Relaxed structures: CdCl2

Biaxial strain was applied to CdCl2 in the (0001) plane. Positive strain is tensile. The atoms and the rest of the lattice relaxed, so that the only stress is the imposed one.

CdCl2 (R-3m), +1.5% biaxial strain in the (0001) plane, relaxed in PBE+D3(BJ) (VASP):
{"group": "R-3m", "cell": {"a": 3.916, "c": 17.197}, "sites": [["Cd", "3a", 0, 0, 0], ["Cl", "6c", 0, 0, 0.2511]]}

CdCl2 (R-3m), +3% biaxial strain in the (0001) plane, relaxed in PBE+D3(BJ) (VASP):
{"group": "R-3m", "cell": {"a": 3.973, "c": 16.927}, "sites": [["Cd", "3a", 0, 0, 0], ["Cl", "6c", 0, 0, 0.2516]]}

CdCl2 (R-3m), +4.5% biaxial strain in the (0001) plane, relaxed in PBE+D3(BJ) (VASP):
{"group": "R-3m", "cell": {"a": 4.031, "c": 16.649}, "sites": [["Cd", "3a", 0, 0, 0], ["Cl", "6c", 0, 0, 0.2522]]}

CdCl2 (R-3m), +4.5% biaxial strain in the (0001) plane, other dimensions held, relaxed in PBE+D3(BJ) (VASP):
{"group": "R-3m", "cell": {"a": 4.031, "c": 17.466}, "sites": [["Cd", "3a", 0, 0, 0], ["Cl", "6c", 0, 0, 0.2552]]}
